Relaxed structures: SnGeO4

Biaxial strain was applied to SnGeO4 in the (001) plane. Positive strain is tensile. Indices refer to the conventional cell of the ordered crystal (Cmmm). On the tetragonal axes of the simpler crystal in which Ge and Sn aren't told apart, (001) is of the type {001}. The atoms and the rest of the lattice relaxed, so that the only stress is the imposed one.

SnGeO4 (Cmmm), -2% biaxial strain in the (001) plane, relaxed in PBEsol (VASP):
{"group": "Cmmm", "cell": {"a": 6.321, "b": 6.431, "c": 3.107}, "sites": [["Ge", "2c", 0, 0.5, 0.5], ["O", "4h", 0.2082, 0, 0.5], ["O", "4i", 0, 0.3166, 0], ["Sn", "2a", 0, 0, 0]]}

SnGeO4 (Cmmm), -1% biaxial strain in the (001) plane, relaxed in PBEsol (VASP):
{"group": "Cmmm", "cell": {"a": 6.386, "b": 6.496, "c": 3.082}, "sites": [["Ge", "2c", 0, 0.5, 0.5], ["O", "4h", 0.2082, 0, 0.5], ["O", "4i", 0, 0.3167, 0], ["Sn", "2a", 0, 0, 0]]}

SnGeO4 (Cmmm), +1% biaxial strain in the (001) plane, relaxed in PBEsol (VASP):
{"group": "Cmmm", "cell": {"a": 6.515, "b": 6.628, "c": 3.04}, "sites": [["Ge", "2c", 0, 0.5, 0.5], ["O", "4h", 0.2079, 0, 0.5], ["O", "4i", 0, 0.3174, 0], ["Sn", "2a", 0, 0, 0]]}

SnGeO4 (Cmmm), +2% biaxial strain in the (001) plane, relaxed in PBEsol (VASP):
{"group": "Cmmm", "cell": {"a": 6.579, "b": 6.693, "c": 3.021}, "sites": [["Ge", "2c", 0, 0.5, 0.5], ["O", "4h", 0.2074, 0, 0.5], ["O", "4i", 0, 0.318, 0], ["Sn", "2a", 0, 0, 0]]}

SnGeO4 (Cmmm), +2% biaxial strain in the (001) plane, other dimensions held, relaxed in PBEsol (VASP):
{"group": "Cmmm", "cell": {"a": 6.579, "b": 6.693, "c": 3.06}, "sites": [["Ge", "2c", 0, 0.5, 0.5], ["O", "4h", 0.2069, 0, 0.5], ["O", "4i", 0, 0.3182, 0], ["Sn", "2a", 0, 0, 0]]}
